Relaxed structures: RuAl2

Biaxial strain was applied to RuAl2 in the (001) plane. Positive strain is tensile. The atoms and the rest of the lattice relaxed, so that the only stress is the imposed one.

RuAl2 (Fddd), relaxed in rSCAN (VASP):
{"group": "Fddd", "origin": 2, "cell": {"a": 4.701, "b": 7.991, "c": 8.779}, "sites": [["Al", "16f", 0.125, 0.296, 0.125], ["Ru", "8b", 0.125, 0.125, 0.625]]}

RuAl2 (Fddd), relaxed in N12-SX (VASP):
{"group": "Fddd", "origin": 2, "cell": {"a": 4.695, "b": 7.953, "c": 8.781}, "sites": [["Al", "16f", 0.125, 0.2955, 0.125], ["Ru", "8b", 0.125, 0.125, 0.625]]}

RuAl2 (Fddd), -1% biaxial strain in the (001) plane, relaxed in rSCAN (VASP):
{"group": "Fddd", "origin": 2, "cell": {"a": 4.654, "b": 7.911, "c": 8.824}, "sites": [["Al", "16f", 0.125, 0.2953, 0.125], ["Ru", "8b", 0.125, 0.125, 0.625]]}

RuAl2 (Fddd), -1% biaxial strain in the (001) plane, relaxed in N12-SX (VASP):
{"group": "Fddd", "origin": 2, "cell": {"a": 4.648, "b": 7.873, "c": 8.822}, "sites": [["Al", "16f", 0.125, 0.2949, 0.125], ["Ru", "8b", 0.125, 0.125, 0.625]]}

RuAl2 (Fddd), -2% biaxial strain in the (001) plane, relaxed in rSCAN (VASP):
{"group": "Fddd", "origin": 2, "cell": {"a": 4.607, "b": 7.831, "c": 8.87}, "sites": [["Al", "16f", 0.125, 0.2948, 0.125], ["Ru", "8b", 0.125, 0.125, 0.625]]}

RuAl2 (Fddd), -2% biaxial strain in the (001) plane, relaxed in N12-SX (VASP):
{"group": "Fddd", "origin": 2, "cell": {"a": 4.601, "b": 7.793, "c": 8.864}, "sites": [["Al", "16f", 0.125, 0.2944, 0.125], ["Ru", "8b", 0.125, 0.125, 0.625]]}

RuAl2 (Fddd), -3% biaxial strain in the (001) plane, relaxed in r2SCAN (our DFT code):
{"group": "Fddd", "origin": 2, "cell": {"a": 4.565, "b": 7.74, "c": 8.916}, "sites": [["Al", "16f", 0.125, 0.2944, 0.125], ["Ru", "8b", 0.125, 0.125, 0.625]]}

RuAl2 (Fddd), -3% biaxial strain in the (001) plane, relaxed in PBEsol (ABINIT):
{"group": "Fddd", "origin": 2, "cell": {"a": 4.567, "b": 7.747, "c": 8.921}, "sites": [["Al", "16f", 0.125, 0.2944, 0.125], ["Ru", "8b", 0.125, 0.125, 0.625]]}

RuAl2 (Fddd), -3% biaxial strain in the (001) plane, relaxed in LDA (Quantum ESPRESSO):
{"group": "Fddd", "origin": 2, "cell": {"a": 4.524, "b": 7.682, "c": 8.841}, "sites": [["Al", "16f", 0.125, 0.2944, 0.125], ["Ru", "8b", 0.125, 0.125, 0.625]]}

RuAl2 (Fddd), -3% biaxial strain in the (001) plane, relaxed in rSCAN (VASP):
{"group": "Fddd", "origin": 2, "cell": {"a": 4.56, "b": 7.751, "c": 8.918}, "sites": [["Al", "16f", 0.125, 0.2943, 0.125], ["Ru", "8b", 0.125, 0.125, 0.625]]}

RuAl2 (Fddd), -3% biaxial strain in the (001) plane, relaxed in HSE06 (our DFT code):
{"group": "Fddd", "origin": 2, "cell": {"a": 4.551, "b": 7.727, "c": 8.881}, "sites": [["Al", "16f", 0.125, 0.2946, 0.125], ["Ru", "8b", 0.125, 0.125, 0.625]]}

RuAl2 (Fddd), -3% biaxial strain in the (001) plane, relaxed in N12-SX (VASP):
{"group": "Fddd", "origin": 2, "cell": {"a": 4.554, "b": 7.714, "c": 8.903}, "sites": [["Al", "16f", 0.125, 0.294, 0.125], ["Ru", "8b", 0.125, 0.125, 0.625]]}

RuAl2 (Fddd), -3% biaxial strain in the (001) plane, other dimensions held, relaxed in r2SCAN (our DFT code):
{"group": "Fddd", "origin": 2, "cell": {"a": 4.565, "b": 7.74, "c": 8.783}, "sites": [["Al", "16f", 0.125, 0.2945, 0.125], ["Ru", "8b", 0.125, 0.125, 0.625]]}

RuAl2 (Fddd), -3% biaxial strain in the (001) plane, other dimensions held, relaxed in PBEsol (ABINIT):
{"group": "Fddd", "origin": 2, "cell": {"a": 4.567, "b": 7.747, "c": 8.783}, "sites": [["Al", "16f", 0.125, 0.2946, 0.125], ["Ru", "8b", 0.125, 0.125, 0.625]]}

RuAl2 (Fddd), -3% biaxial strain in the (001) plane, other dimensions held, relaxed in rSCAN (VASP):
{"group": "Fddd", "origin": 2, "cell": {"a": 4.56, "b": 7.751, "c": 8.779}, "sites": [["Al", "16f", 0.125, 0.2945, 0.125], ["Ru", "8b", 0.125, 0.125, 0.625]]}

RuAl2 (Fddd), -3% biaxial strain in the (001) plane, other dimensions held, relaxed in HSE06 (our DFT code):
{"group": "Fddd", "origin": 2, "cell": {"a": 4.551, "b": 7.727, "c": 8.75}, "sites": [["Al", "16f", 0.125, 0.2949, 0.125], ["Ru", "8b", 0.125, 0.125, 0.625]]}

RuAl2 (Fddd), -3% biaxial strain in the (001) plane, other dimensions held, relaxed in N12-SX (VASP):
{"group": "Fddd", "origin": 2, "cell": {"a": 4.554, "b": 7.714, "c": 8.779}, "sites": [["Al", "16f", 0.125, 0.2942, 0.125], ["Ru", "8b", 0.125, 0.125, 0.625]]}
